Relaxed structures: In2GaSb3

Films of In2GaSb3 with (100) faces were cut to different thicknesses. Each has the bulk's composition, and bare surfaces. Indices refer to the conventional cell of the ordered crystal (I-4m2). On the cubic axes of the simpler crystal in which Ga and In aren't told apart, (100) is of the type {110}. The in-plane lattice was held at the bulk's, and all atoms relaxed.

In2GaSb3 (I-4m2), relaxed in PBE (VASP):
{"group": "I-4m2", "cell": {"a": 4.605, "c": 19.426}, "sites": [["Ga", "2a", 0, 0, 0], ["In", "4e", 0, 0, 0.3367], ["Sb", "2c", 0, 0.5, 0.25], ["Sb", "4f", 0, 0.5, 0.5762]]}

The (100) surface of In2GaSb3 (I-4m2), 4.6 Å film, relaxed in PBE (VASP):
12
Lattice="4.6054 0 0 0 19.4319 0 0 0 15.2897" pbc="T T F"
Sb 0 4.719 6.001
Sb 0 17.594 6.098
Sb 0 10.962 6.451
In 2.303 3.484 7.121
In 2.303 16.467 7.33
Ga 2.303 9.927 7.508
Ga 0 0.211 7.782
In 0 6.751 7.96
In 0 13.2 8.169
Sb 2.303 1.246 8.838
Sb 2.303 7.878 9.191
Sb 2.303 14.435 9.289

The (100) surface of In2GaSb3 (I-4m2), 6.9 Å film, relaxed in PBE (VASP):
18
Lattice="4.6054 0 0 0 19.4319 0 0 0 17.5794" pbc="T T F"
Sb 0 4.929 6.163
Sb 0 11.196 6.218
Sb 0 18.026 6.291
In 2.303 3.448 6.908
In 2.303 16.496 6.936
Ga 2.303 9.939 6.972
Sb 2.303 1.276 8.79
In 0 6.182 8.79
Sb 2.303 7.948 8.79
In 0 12.547 8.79
Sb 2.303 14.304 8.79
Ga 0 19.136 8.79
Ga 2.303 9.939 10.607
In 2.303 16.496 10.644
In 2.303 3.448 10.671
Sb 0 18.026 11.288
Sb 0 4.929 11.417
Sb 0 11.196 11.361

The (100) surface of In2GaSb3 (I-4m2), 9.2 Å film, relaxed in PBE (VASP):
24
Lattice="4.6054 0 0 0 19.4319 0 0 0 19.8692" pbc="T T F"
Sb 0 4.963 6.145
Sb 0 11.114 6.172
Sb 0 18.029 6.227
In 2.303 3.558 7.041
In 2.303 16.581 7.041
Ga 2.303 9.965 7.087
In 0 12.675 8.597
Ga 0 19.286 8.622
In 0 6.35 8.669
Sb 2.303 1.358 8.845
Sb 2.303 14.376 8.821
Sb 2.303 8.052 8.966
Sb 0 17.768 10.903
Sb 0 4.66 11.049
Sb 0 11.074 11.024
Ga 2.303 9.57 11.247
In 2.303 16.066 11.2
In 2.303 2.959 11.272
Ga 0 0.249 12.783
In 0 6.865 12.828
In 0 13.274 12.828
Sb 2.303 8.313 13.643
Sb 2.303 1.398 13.697
Sb 2.303 14.678 13.724
